Relaxed structures: Cu2WS2Se2

Sheets with different numbers of (001) layers were taken from layered Cu2WS2Se2, stacked as in the bulk. Indices refer to the conventional cell of the ordered crystal (Fmm2). On the tetragonal axes of the simpler crystal in which S and Se aren't told apart, (001) is of the type {001}. Each sheet stands free in vacuum, and its atoms and in-plane lattice relaxed.

A sheet of Cu2WS2Se2 (Fmm2), 1 layer, relaxed in PBE+D3(BJ) (GPAW):
7
Lattice="5.4656 -0.0254 0 -0.163 5.4633 0 0 0 15.7309" pbc="T T F"
S 4.167 1.241 6.493
S 1.136 4.197 6.493
W 0 0 7.814
Cu 2.733 -0.013 7.785
Cu -0.081 2.732 7.785
Se 1.333 1.367 9.233
Se 3.97 4.071 9.233

A sheet of Cu2WS2Se2 (Fmm2), 2 layers, relaxed in PBE+D3(BJ) (GPAW):
14
Lattice="5.4604 -0.0128 0 -0.1503 5.4583 0 0 0 20.8172" pbc="T T F"
S 4.155 1.26 6.473
S 1.155 4.185 6.473
W 0 0 7.778
Cu 2.73 -0.006 7.77
Cu -0.075 2.729 7.77
Se 1.324 1.358 9.214
Se 3.986 4.088 9.214
S 3.95 1.46 11.604
S 1.36 3.986 11.604
Cu 2.73 -0.006 12.881
Cu -0.075 2.729 12.881
W 2.655 2.723 12.935
Se 1.317 1.35 14.34
Se 3.993 4.095 14.34
